Relaxed structures: Ni2CuAl3

Films of Ni2CuAl3 with (010) faces were cut to different thicknesses. Each has the bulk's composition, and bare surfaces. Indices refer to the conventional cell of the ordered crystal (Cmmm). On the cubic axes of the simpler crystal in which Ni and Cu aren't told apart, (010) is of the type {110}. The in-plane lattice was held at the bulk's, and all atoms relaxed.

The (010) surface of Ni2CuAl3 (Cmmm), 6.1 Å film, relaxed in PBEsol (VASP):
6
Lattice="2.893 0 0 0 4.0819 0 0 0 17.2008" pbc="T T F"
Al 1.446 2.041 6.421
Ni 0 0 6.677
Al 1.446 0 8.6
Cu 0 2.041 8.6
Ni 0 0 10.524
Al 1.446 2.041 10.78

The (010) surface of Ni2CuAl3 (Cmmm), 12.3 Å film, relaxed in PBEsol (VASP):
12
Lattice="2.893 0 0 0 4.0819 0 0 0 23.3342" pbc="T T F"
Al 1.446 2.041 6.4
Ni 0 0 6.676
Al 1.446 0 8.597
Cu 0 2.041 8.589
Ni 0 0 10.636
Al 1.446 2.041 10.69
Al 1.446 0 12.644
Ni 0 2.041 12.699
Cu 0 0 14.745
Al 1.446 2.041 14.737
Ni 0 2.041 16.658
Al 1.446 0 16.935

The (010) surface of Ni2CuAl3 (Cmmm), 18.4 Å film, relaxed in PBEsol (VASP):
18
Lattice="2.893 0 0 0 4.0819 0 0 0 29.4676" pbc="T T F"
Al 1.446 2.041 6.385
Ni 0 0 6.668
Al 1.446 0 8.59
Cu 0 2.041 8.572
Ni 0 0 10.633
Al 1.446 2.041 10.68
Al 1.446 0 12.629
Ni 0 2.041 12.705
Cu 0 0 14.734
Al 1.446 2.041 14.734
Al 1.446 0 16.839
Ni 0 2.041 16.762
Ni 0 0 18.834
Al 1.446 2.041 18.787
Al 1.446 0 20.877
Cu 0 2.041 20.896
Ni 0 0 22.8
Al 1.446 2.041 23.082
